Relaxed structures: NiCu2Al2

The outermost plane of Al on both faces of a (0001) film of NiCu2Al2 was replaced by Mg, Mn or In. The film has 5 atoms in its cell. They relaxed, at the in-plane lattice that an earlier step gave it.

A (0001) film of NiCu2Al2, about 10 Å thick (on the ordered crystal's own axes), with In for the outermost Al, relaxed in PBEsol:
5
Lattice="2.6793 0 0 -1.3397 2.3204 0 0 0 21.0501" pbc="T T F"
In 0 0 6.221
Cu 0 1.547 8.606
Ni 1.34 0.773 10.525
Cu 0 0 12.444
In 0 1.547 14.829
